Relaxed structures: SrTiO3

One point defect at a time was put into SrTiO3: Ti vacancy; Sr-on-Ti antisite; Sr vacancy. The perfect cell has 35 atoms. Its lattice was held, and the atoms relaxed.

A neutral Sr-on-Ti antisite in SrTiO3 (Pm-3m), 35-atom cell, spin-polarized, relaxed in PBE (VASP):
{"group": "R-3", "cell": {"a": 14.747, "c": 6.826}, "sites": [["O", "9d", 0, 0.5, 0.5], ["O", "18f", 0.004, 0.1263, 0.1901], ["O", "18f", 0.0172, 0.3991, 0.8516], ["O", "18f", 0.065, 0.2136, 0.5281], ["Sr", "3a", 0, 0, 0], ["Sr", "3b", 0, 0, 0.5], ["Sr", "18f", 0.0481, 0.8026, 0.1586], ["Ti", "18f", 0.0492, 0.8102, 0.6598]]}

A neutral Sr vacancy in SrTiO3 (Pm-3m), 35-atom cell, spin-polarized, relaxed in PBE (VASP):
{"group": "R-3", "cell": {"a": 14.747, "c": 6.826}, "sites": [["O", "9e", 0, 0.5, 0], ["O", "18f", 0.0244, 0.4039, 0.3309], ["O", "18f", 0.0245, 0.9026, 0.3408], ["O", "18f", 0.0741, 0.2209, 0.9988], ["Sr", "18f", 0.0461, 0.8097, 0.6698], ["Ti", "3b", 0, 0, 0.5], ["Ti", "18f", 0.0461, 0.8121, 0.1668]]}
